Relaxed structures: Zr2Ti3Ge4

Biaxial strain was applied to Zr2Ti3Ge4 in the (001) plane. Positive strain is tensile. Indices refer to the conventional cell of the ordered crystal (P21/c). The atoms and the rest of the lattice relaxed, so that the only stress is the imposed one.

Zr2Ti3Ge4 (P21/c), relaxed in PBEsol (GPAW):
{"group": "P2_1/c", "cell": {"a": 6.89, "b": 6.877, "c": 6.727, "beta": 109.83}, "sites": [["Ge", "4e", 0.0077, 0.6328, 0.1366], ["Ge", "4e", 0.4185, 0.0383, 0.1502], ["Ti", "2a", 0, 0, 0], ["Ti", "4e", 0.2495, 0.1726, 0.7547], ["Zr", "4e", 0.311, 0.6716, 0.9413]]}

Zr2Ti3Ge4 (P21/c), +0.8% biaxial strain in the (001) plane, relaxed in r2SCAN (VASP):
{"group": "P2_1/c", "cell": {"a": 7.005, "b": 6.99, "c": 6.761, "beta": 110.07}, "sites": [["Ge", "4e", 0.0065, 0.632, 0.1359], ["Ge", "4e", 0.4196, 0.0388, 0.1519], ["Ti", "2a", 0, 0, 0], ["Ti", "4e", 0.2497, 0.173, 0.7553], ["Zr", "4e", 0.3103, 0.6726, 0.941]]}

Zr2Ti3Ge4 (P21/c), +0.8% biaxial strain in the (001) plane, relaxed in PBEsol (GPAW):
{"group": "P2_1/c", "cell": {"a": 6.945, "b": 6.932, "c": 6.71, "beta": 110.05}, "sites": [["Ge", "4e", 0.0076, 0.6327, 0.1367], ["Ge", "4e", 0.4189, 0.0384, 0.1512], ["Ti", "2a", 0, 0, 0], ["Ti", "4e", 0.2496, 0.173, 0.7551], ["Zr", "4e", 0.3106, 0.6719, 0.9412]]}

Zr2Ti3Ge4 (P21/c), +1.6% biaxial strain in the (001) plane, relaxed in r2SCAN (VASP):
{"group": "P2_1/c", "cell": {"a": 7.061, "b": 7.045, "c": 6.745, "beta": 110.32}, "sites": [["Ge", "4e", 0.0063, 0.6319, 0.136], ["Ge", "4e", 0.4199, 0.0388, 0.1531], ["Ti", "2a", 0, 0, 0], ["Ti", "4e", 0.2498, 0.1734, 0.7557], ["Zr", "4e", 0.3099, 0.6729, 0.9408]]}

Zr2Ti3Ge4 (P21/c), +1.6% biaxial strain in the (001) plane, relaxed in PBEsol (GPAW):
{"group": "P2_1/c", "cell": {"a": 7.0, "b": 6.987, "c": 6.693, "beta": 110.27}, "sites": [["Ge", "4e", 0.0074, 0.6326, 0.1367], ["Ge", "4e", 0.4193, 0.0384, 0.1522], ["Ti", "2a", 0, 0, 0], ["Ti", "4e", 0.2497, 0.1734, 0.7555], ["Zr", "4e", 0.3102, 0.6722, 0.9411]]}

Zr2Ti3Ge4 (P21/c), +2.4% biaxial strain in the (001) plane, relaxed in r2SCAN (VASP):
{"group": "P2_1/c", "cell": {"a": 7.116, "b": 7.101, "c": 6.73, "beta": 110.57}, "sites": [["Ge", "4e", 0.0061, 0.6318, 0.136], ["Ge", "4e", 0.4203, 0.0389, 0.1544], ["Ti", "2a", 0, 0, 0], ["Ti", "4e", 0.25, 0.1736, 0.7562], ["Zr", "4e", 0.3095, 0.6732, 0.9405]]}

Zr2Ti3Ge4 (P21/c), +2.4% biaxial strain in the (001) plane, relaxed in PBEsol (GPAW):
{"group": "P2_1/c", "cell": {"a": 7.055, "b": 7.042, "c": 6.677, "beta": 110.5}, "sites": [["Ge", "4e", 0.0073, 0.6325, 0.1367], ["Ge", "4e", 0.4197, 0.0384, 0.1532], ["Ti", "2a", 0, 0, 0], ["Ti", "4e", 0.2498, 0.1738, 0.7559], ["Zr", "4e", 0.3099, 0.6725, 0.9408]]}

Zr2Ti3Ge4 (P21/c), +2.4% biaxial strain in the (001) plane, other dimensions held, relaxed in r2SCAN (VASP):
{"group": "P2_1/c", "cell": {"a": 7.116, "b": 7.101, "c": 6.797, "beta": 110.27}, "sites": [["Ge", "4e", 0.0061, 0.632, 0.1361], ["Ge", "4e", 0.4197, 0.0388, 0.1538], ["Ti", "2a", 0, 0, 0], ["Ti", "4e", 0.2497, 0.1729, 0.7558], ["Zr", "4e", 0.3096, 0.6734, 0.9409]]}

Zr2Ti3Ge4 (P21/c), +2.4% biaxial strain in the (001) plane, other dimensions held, relaxed in PBEsol (GPAW):
{"group": "P2_1/c", "cell": {"a": 7.055, "b": 7.042, "c": 6.746, "beta": 110.27}, "sites": [["Ge", "4e", 0.0072, 0.6327, 0.1368], ["Ge", "4e", 0.4191, 0.0383, 0.1527], ["Ti", "2a", 0, 0, 0], ["Ti", "4e", 0.2496, 0.1731, 0.7556], ["Zr", "4e", 0.3099, 0.6727, 0.9412]]}
